Trigonal WSn4C5 from first principles

WSn4C5 was modelled from WSi4C5 (P3m1; itself made from SiC by substitution) by replacing Si by Sn.

Method
Structure relaxed by r2SCAN in the program VASP. Also run on that structure: the hybrid HSE06 (VASP). Relaxed separately: the machine-learned potential PET-MAD-S 1.6.

Computing times, on virtual CPUs of a shared Intel Xeon server
Method | k-points | One run
r2SCAN (VASP) | 10×10×2 | not given
r2SCAN (GPAW) | 10×10×2 | 5.7 min on 8 CPUs
rSCAN (GPAW) | 10×10×2 | 1.8 min on 6 CPUs
rMS-RPBEl (VASP) | 10×10×2 | not given
HSE06 (VASP) | 16×16×4 | not given
PET-MAD-S 1.6 | n/a | under 1 s on 1 CPU
One run is the wall time to compute the 10-atom cell from scratch, at fixed geometry with those k-points, plus any analysis of its bands, orbitals and charges, which differs between methods. HSE06 (VASP) takes its exact exchange from every second k-point along each axis.

The formation energy's elemental references include diamond-cubic C. HSE06 tends to make a metal's bands too wide and its moments too large, so a GGA is often nearer to measurement. The density of states is a broadened average over interpolated bands, and can be 20% or more from the value at the Fermi level itself.

Structure
The crystal is trigonal, P3m1 (No. 156), with a = 3.494 Å, c = 14.594 Å. Its sites are C 1a (0, 0, 0.9494), 1c (2/3, 1/3, 0.3575), 1b (1/3, 2/3, 0.1505), 1a (0, 0, 0.5407), 1b (1/3, 2/3, 0.7477); Sn 1a (0, 0, 0.8000), 1b (1/3, 2/3, 0.0014), 1c (2/3, 1/3, 0.2033), 1b (1/3, 2/3, 0.5974); W 1a (0, 0, 0.4021).

Stability
At 0 K, PET-MAD-S 1.6 finds no imaginary vibration in a supercell of 40 atoms. In r2SCAN it is unstable against its elements.

Properties
Property | Method and value
Formation energy (eV/atom) | r2SCAN gives 0.775, PET-MAD-S 1.6 gives 0.756
Volume per atom (Å³) | r2SCAN gives 15.43, PET-MAD-S 1.6 gives 15.44
Bulk modulus (GPa) | PET-MAD-S 1.6 gives 151
Density of states at E_F (states/eV per atom) | r2SCAN gives 0.22, HSE06 gives 0.15

It has no band gap in r2SCAN, and the states at the Fermi level are mainly W d. It has none in HSE06 either.